Relaxed structures: ZrSi

The crystal structure of ZrSi was changed from Cmcm to rocksalt or zinc blende. The composition was held, and the atoms and the lattice relaxed within each structure's symmetry.

ZrSi (Cmcm), relaxed in MS2 (GPAW):
{"group": "Cmcm", "cell": {"a": 3.775, "b": 9.909, "c": 3.741}, "sites": [["Si", "4c", 0, 0.4214, 0.75], ["Zr", "4c", 0, 0.1454, 0.75]]}

ZrSi (Fm-3m), relaxed in r2SCAN-L (VASP):
{"group": "Fm-3m", "cell": {"a": 5.404}, "sites": [["Si", "4b", 0, 0, 0.5], ["Zr", "4a", 0, 0, 0]]}

ZrSi (F-43m), unstable to distortion according to a learned potential, relaxed in MS2 (GPAW):
{"group": "F-43m", "cell": {"a": 6.089}, "sites": [["Si", "4d", 0.25, 0.25, 0.75], ["Zr", "4a", 0, 0, 0]]}
